Relaxed structures: Ag5SbTe4

In Ag5SbTe4, every Te atom was replaced by S or Se. Each began in the structure of Ag5SbTe4, and the atoms and the lattice relaxed within its symmetry.

Ag5SbTe4 (C2/m), unstable to distortion according to a learned potential, relaxed in PBEsol (VASP):
{"group": "C2/m", "cell": {"a": 17.063, "b": 4.647, "c": 6.573, "beta": 108.97}, "sites": [["Ag", "2a", 0, 0, 0], ["Ag", "4i", 0.1838, 0.5, 0.722], ["Ag", "4i", 0.2376, 0.5, 0.3511], ["Sb", "2c", 0, 0, 0.5], ["Te", "4i", 0.0712, 0.5, 0.2934], ["Te", "4i", 0.1535, 0, 0.9127]]}

Ag5SbTe4 (C2/m), unstable to distortion according to a learned potential, relaxed in SOGGA (VASP):
{"group": "C2/m", "cell": {"a": 16.977, "b": 4.624, "c": 6.501, "beta": 109.21}, "sites": [["Ag", "2a", 0, 0, 0], ["Ag", "4i", 0.1823, 0.5, 0.7217], ["Ag", "4i", 0.2383, 0.5, 0.3512], ["Sb", "2c", 0, 0, 0.5], ["Te", "4i", 0.0709, 0.5, 0.2917], ["Te", "4i", 0.1541, 0, 0.9181]]}

Ag5SbS4 (C2/m), unstable to distortion according to a learned potential, relaxed in PBEsol (VASP):
{"group": "C2/m", "cell": {"a": 15.946, "b": 3.842, "c": 6.44, "beta": 102.84}, "sites": [["Ag", "2a", 0, 0, 0], ["Ag", "4i", 0.1958, 0.5, 0.5896], ["Ag", "4i", 0.1967, 0.5, 0.1455], ["S", "4i", 0.0617, 0.5, 0.2705], ["S", "4i", 0.1463, 0, 0.8258], ["Sb", "2c", 0, 0, 0.5]]}

Ag5SbS4 (C2/m), unstable to distortion according to a learned potential, relaxed in SOGGA (VASP):
{"group": "C2/m", "cell": {"a": 15.867, "b": 3.805, "c": 6.404, "beta": 102.58}, "sites": [["Ag", "2a", 0, 0, 0], ["Ag", "4i", 0.1956, 0.5, 0.5884], ["Ag", "4i", 0.1975, 0.5, 0.1421], ["S", "4i", 0.0624, 0.5, 0.2701], ["S", "4i", 0.145, 0, 0.8262], ["Sb", "2c", 0, 0, 0.5]]}

Ag5SbSe4 (C2/m), relaxed in PBEsol (VASP):
{"group": "C2/m", "cell": {"a": 16.8, "b": 3.987, "c": 6.558, "beta": 103.81}, "sites": [["Ag", "2a", 0, 0, 0], ["Ag", "4i", 0.1995, 0.5, 0.1536], ["Ag", "4i", 0.2002, 0.5, 0.5932], ["Sb", "2c", 0, 0, 0.5], ["Se", "4i", 0.0638, 0.5, 0.2714], ["Se", "4i", 0.1464, 0, 0.8386]]}

Ag5SbSe4 (C2/m), relaxed in SOGGA (VASP):
{"group": "C2/m", "cell": {"a": 16.739, "b": 3.948, "c": 6.501, "beta": 103.0}, "sites": [["Ag", "2a", 0, 0, 0], ["Ag", "4i", 0.1998, 0.5, 0.5916], ["Ag", "4i", 0.2014, 0.5, 0.1495], ["Sb", "2c", 0, 0, 0.5], ["Se", "4i", 0.0651, 0.5, 0.27], ["Se", "4i", 0.1442, 0, 0.8374]]}

Ag5SbSe4 (C2/m), held on the lattice of Ag5SbTe4, relaxed in r2SCAN (VASP):
{"group": "C2/m", "cell": {"a": 17.05, "b": 4.717, "c": 6.862, "beta": 107.69}, "sites": [["Ag", "2a", 0, 0, 0], ["Ag", "4i", 0.1735, 0.5, 0.6725], ["Ag", "4i", 0.2078, 0.5, 0.2685], ["Sb", "2c", 0, 0, 0.5], ["Se", "4i", 0.0574, 0.5, 0.2796], ["Se", "4i", 0.1569, 0, 0.8297]]}

Ag5SbSe4 (C2/m), held on the lattice of Ag5SbTe4, relaxed in PBEsol (VASP):
{"group": "C2/m", "cell": {"a": 17.057, "b": 4.648, "c": 6.574, "beta": 108.97}, "sites": [["Ag", "2a", 0, 0, 0], ["Ag", "4i", 0.1757, 0.5, 0.6832], ["Ag", "4i", 0.2091, 0.5, 0.2565], ["Sb", "2c", 0, 0, 0.5], ["Se", "4i", 0.061, 0.5, 0.2792], ["Se", "4i", 0.158, 0, 0.8568]]}

Ag5SbSe4 (C2/m), held on the lattice of Ag5SbTe4, relaxed in SOGGA (VASP):
{"group": "C2/m", "cell": {"a": 16.965, "b": 4.626, "c": 6.503, "beta": 109.21}, "sites": [["Ag", "2a", 0, 0, 0], ["Ag", "4i", 0.1738, 0.5, 0.7002], ["Ag", "4i", 0.2017, 0.5, 0.194], ["Sb", "2c", 0, 0, 0.5], ["Se", "4i", 0.0653, 0.5, 0.2948], ["Se", "4i", 0.1538, 0, 0.8859]]}
